Li2NiAs2 (Cmcm)

This crystal was derived from K2NiAs2 (Cmcm) by replacing K by Li.

How was it computed?
VASP relaxed the cell in LDA, with PBE PAW potentials (Li_sv, Ni, As), a 520 eV cutoff, Gaussian smearing of 0.1 eV. A copy was also relaxed with the machine-learned potential MACE-MPA-0.

Computing times, on virtual CPUs of a shared server
Method | k-points | One run
LDA (VASP) | 6×6×7 | 1.9 min on 2 CPUs
MACE-MPA-0 | n/a | under 1 s on 1 CPU
One run is the wall time to compute the 10-atom cell from scratch, at fixed geometry with those k-points, plus any analysis of its bands, orbitals and charges, which differs between methods.

The density of states is a broadened average over interpolated bands, and can be 20% or more from the value at the Fermi level itself. The properties listed below are for a state with no moment on Ni.

Where are the atoms?
The crystal is orthorhombic (Cmcm). Its primitive cell in fractional coordinates:
a, b, c = 6.702, 6.702, 4.799 Å; α, β, γ = 90°, 90°, 133.52°
Li 0.1919 0.8081 0.25
Li 0.8081 0.1919 0.75
Li 0.5735 0.4265 0.25
Li 0.4265 0.5735 0.75
Ni 0 0 0.5
Ni 0 0 0
As 0.6184 0.8538 0.25
As 0.3816 0.1462 0.75
As 0.8538 0.6184 0.75
As 0.1462 0.3816 0.25

What does the calculation predict?
Property | Method and value
Formation energy (eV/atom) | LDA gives −0.491, MACE-MPA-0 gives −0.427
Volume per atom (Å³) | LDA gives 15.63, MACE-MPA-0 gives 17.07
Bulk modulus (GPa) | MACE-MPA-0 gives 34
Density of states at E_F (states/eV per atom) | LDA gives 0.21

It has no band gap in LDA, and the states at the Fermi level are mainly Ni d and As p.

What is known of its stability?
At 0 K, MACE-MPA-0 finds no imaginary vibration in a supercell of 80 atoms.